Relaxed structures: NbWTi2O8

In NbWTi2O8, every Ti atom was replaced by Mo or Hf. Each began in the structure of NbWTi2O8, and the atoms and the lattice relaxed within its symmetry.

NbWHf2O8 (Immm), held on the lattice of NbWTi2O8, relaxed in PBEsol (Quantum ESPRESSO):
{"group": "Immm", "cell": {"a": 5.795, "b": 6.617, "c": 6.807}, "sites": [["Hf", "4f", 0.2497, 0.5, 0], ["Nb", "2b", 0, 0.5, 0.5], ["O", "4g", 0, 0.291, 0], ["O", "4h", 0, 0.2068, 0.5], ["O", "8m", 0.2449, 0, 0.2047], ["W", "2a", 0, 0, 0]]}
